Relaxed structures: Fe3Pt2Ni7

One point defect at a time was put into Fe3Pt2Ni7: Ni vacancy (next to 4 Fe, 6 Ni and 2 Pt); Pt-on-Ni antisite (next to 4 Fe, 4 Ni and 4 Pt). The perfect cell has 48 atoms. Its lattice was held, and the atoms relaxed.

Fe3Pt2Ni7 (P4/mmm), spin-polarized, relaxed in r2SCAN:
{"group": "P4/mmm", "cell": {"a": 3.624, "c": 10.787}, "sites": [["Fe", "1b", 0, 0, 0.5], ["Fe", "2g", 0, 0, 0.1712], ["Ni", "1d", 0.5, 0.5, 0.5], ["Ni", "2f", 0, 0.5, 0], ["Ni", "4i", 0, 0.5, 0.343], ["Pt", "2h", 0.5, 0.5, 0.1713]]}

Fe3Pt2Ni7 (P4/mmm), spin-polarized, relaxed in PBEsol:
{"group": "P4/mmm", "cell": {"a": 3.597, "c": 10.686}, "sites": [["Fe", "1d", 0.5, 0.5, 0.5], ["Fe", "2h", 0.5, 0.5, 0.1712], ["Ni", "1b", 0, 0, 0.5], ["Ni", "2f", 0, 0.5, 0], ["Ni", "4i", 0, 0.5, 0.3428], ["Pt", "2g", 0, 0, 0.1714]]}

A neutral Ni vacancy (next to 4 Fe, 6 Ni and 2 Pt) in Fe3Pt2Ni7 (P4/mmm), 48-atom cell, spin-polarized, relaxed in r2SCAN:
{"group": "Imm2", "cell": {"a": 7.248, "b": 7.248, "c": 21.575}, "sites": [["Fe", "4c", 0.2419, 0, 0.503], ["Fe", "4c", 0.2452, 0, 0.6613], ["Fe", "4c", 0.2491, 0, 0.9997], ["Fe", "4c", 0.2492, 0, 0.1644], ["Fe", "4c", 0.2495, 0.5, 0.8356], ["Fe", "4c", 0.2498, 0.5, 0.3356], ["Ni", "2a", 0, 0, 0.0784], ["Ni", "2a", 0, 0, 0.2499], ["Ni", "2a", 0, 0, 0.4227], ["Ni", "2a", 0, 0, 0.749], ["Ni", "2a", 0, 0, 0.9213], ["Ni", "2b", 0, 0.5, 0.0784], ["Ni", "2b", 0, 0.5, 0.2501], ["Ni", "2b", 0, 0.5, 0.4211], ["Ni", "2b", 0, 0.5, 0.5784], ["Ni", "2b", 0, 0.5, 0.7498], ["Ni", "2b", 0, 0.5, 0.9224], ["Ni", "4d", 0, 0.2506, 0.0001], ["Ni", "4d", 0, 0.2508, 0.5008], ["Ni", "8e", 0.2484, 0.2468, 0.0785], ["Ni", "8e", 0.2497, 0.2483, 0.422], ["Ni", "8e", 0.2498, 0.2489, 0.7497], ["Pt", "4d", 0, 0.2488, 0.6632], ["Pt", "4d", 0, 0.2493, 0.3358], ["Pt", "4d", 0, 0.2501, 0.8356], ["Pt", "4d", 0, 0.2514, 0.1644]]}

A neutral Ni vacancy (next to 4 Fe, 6 Ni and 2 Pt) in Fe3Pt2Ni7 (P4/mmm), 48-atom cell, spin-polarized, relaxed in PBEsol:
{"group": "Imm2", "cell": {"a": 7.195, "b": 7.195, "c": 21.373}, "sites": [["Fe", "4c", 0.243, 0, 0.5027], ["Fe", "4c", 0.247, 0, 0.662], ["Fe", "4c", 0.2491, 0, 0.9999], ["Fe", "4c", 0.2498, 0.5, 0.6644], ["Fe", "4c", 0.2499, 0.5, 0.8355], ["Fe", "4c", 0.2499, 0, 0.8357], ["Ni", "2a", 0, 0, 0.0786], ["Ni", "2a", 0, 0, 0.2499], ["Ni", "2a", 0, 0, 0.4223], ["Ni", "2a", 0, 0, 0.7491], ["Ni", "2a", 0, 0, 0.9212], ["Ni", "2b", 0, 0.5, 0.0786], ["Ni", "2b", 0, 0.5, 0.2498], ["Ni", "2b", 0, 0.5, 0.4215], ["Ni", "2b", 0, 0.5, 0.5786], ["Ni", "2b", 0, 0.5, 0.7491], ["Ni", "2b", 0, 0.5, 0.9224], ["Ni", "4d", 0, 0.2487, 0.5014], ["Ni", "4d", 0, 0.2503, 0.0001], ["Ni", "8e", 0.2483, 0.2478, 0.0786], ["Ni", "8e", 0.2493, 0.2484, 0.4219], ["Ni", "8e", 0.2494, 0.2492, 0.7496], ["Pt", "4d", 0, 0.2467, 0.6626], ["Pt", "4d", 0, 0.2499, 0.3358], ["Pt", "4d", 0, 0.2505, 0.8356], ["Pt", "4d", 0, 0.2505, 0.1644]]}

A neutral Pt-on-Ni antisite (next to 4 Fe, 4 Ni and 4 Pt) in Fe3Pt2Ni7 (P4/mmm), 48-atom cell, spin-polarized, relaxed in r2SCAN:
{"group": "Immm", "cell": {"a": 7.248, "b": 7.248, "c": 21.575}, "sites": [["Fe", "8m", 0.2481, 0, 0.414], ["Fe", "8m", 0.2484, 0.5, 0.412], ["Fe", "8m", 0.2496, 0, 0.2497], ["Ni", "2b", 0, 0.5, 0.5], ["Ni", "2c", 0, 0, 0.5], ["Ni", "2d", 0, 0.5, 0], ["Ni", "4i", 0, 0, 0.1719], ["Ni", "4i", 0, 0, 0.3283], ["Ni", "4j", 0, 0.5, 0.1732], ["Ni", "4j", 0, 0.5, 0.3281], ["Ni", "8l", 0, 0.2493, 0.2501], ["Ni", "8n", 0.2484, 0.2442, 0.5], ["Ni", "16o", 0.2492, 0.2494, 0.3279], ["Pt", "2a", 0, 0, 0], ["Pt", "8l", 0, 0.2505, 0.4142], ["Pt", "8l", 0, 0.2566, 0.088]]}

A neutral Pt-on-Ni antisite (next to 4 Fe, 4 Ni and 4 Pt) in Fe3Pt2Ni7 (P4/mmm), 48-atom cell, spin-polarized, relaxed in PBEsol:
{"group": "Immm", "cell": {"a": 7.195, "b": 7.195, "c": 21.373}, "sites": [["Fe", "8m", 0.2481, 0, 0.414], ["Fe", "8m", 0.2483, 0.5, 0.412], ["Fe", "8m", 0.2494, 0, 0.2498], ["Ni", "2b", 0, 0.5, 0.5], ["Ni", "2c", 0, 0, 0.5], ["Ni", "2d", 0, 0.5, 0], ["Ni", "4i", 0, 0, 0.1717], ["Ni", "4i", 0, 0, 0.3285], ["Ni", "4j", 0, 0.5, 0.1732], ["Ni", "4j", 0, 0.5, 0.3281], ["Ni", "8l", 0, 0.2491, 0.2501], ["Ni", "8n", 0.2483, 0.2447, 0.5], ["Ni", "16o", 0.2492, 0.2494, 0.328], ["Pt", "2a", 0, 0, 0], ["Pt", "8l", 0, 0.2506, 0.4141], ["Pt", "8l", 0, 0.2566, 0.088]]}
